Relaxed structures: Ni4Mn3Fe

In Ni4Mn3Fe, every Ni atom was replaced by Co or Pt. Each began in the structure of Ni4Mn3Fe, and the atoms and the lattice relaxed within its symmetry.

Ni4Mn3Fe (I4/mmm), spin-polarized, relaxed in r2SCAN (doubtful: it relaxed to a cell whose proportions differ from the given one's by over 8%):
{"group": "I4/mmm", "cell": {"a": 5.62, "c": 6.186}, "sites": [["Fe", "2b", 0, 0, 0.5], ["Mn", "2a", 0, 0, 0], ["Mn", "4c", 0, 0.5, 0], ["Ni", "8f", 0.25, 0.25, 0.25]]}

Co4Mn3Fe (Im-3m), spin-polarized, relaxed in PBEsol:
{"group": "Im-3m", "cell": {"a": 5.623}, "sites": [["Co", "8c", 0.25, 0.25, 0.25], ["Fe", "2a", 0, 0, 0], ["Mn", "6b", 0, 0, 0.5]]}

Pt4Mn3Fe (I4/mmm), spin-polarized, not the ground state, relaxed in r2SCAN:
{"group": "I4/mmm", "cell": {"a": 5.78, "c": 7.084}, "sites": [["Fe", "2a", 0, 0, 0], ["Mn", "2b", 0, 0, 0.5], ["Mn", "4c", 0, 0.5, 0], ["Pt", "8f", 0.25, 0.25, 0.25]]}

Pt4Mn3Fe (I4/mmm), held on the lattice of Ni4Mn3Fe, spin-polarized, relaxed in PBEsol:
{"group": "I4/mmm", "cell": {"a": 5.323, "c": 6.501}, "sites": [["Fe", "2b", 0, 0, 0.5], ["Mn", "2a", 0, 0, 0], ["Mn", "4c", 0, 0.5, 0], ["Pt", "8f", 0.25, 0.25, 0.25]]}

Pt4Mn3Fe (I4/mmm), held on the lattice of Ni4Mn3Fe, spin-polarized, relaxed in r2SCAN (doubtful):
{"group": "I4/mmm", "cell": {"a": 5.621, "c": 6.185}, "sites": [["Fe", "2a", 0, 0, 0], ["Mn", "2b", 0, 0, 0.5], ["Mn", "4c", 0, 0.5, 0], ["Pt", "8f", 0.25, 0.25, 0.25]]}
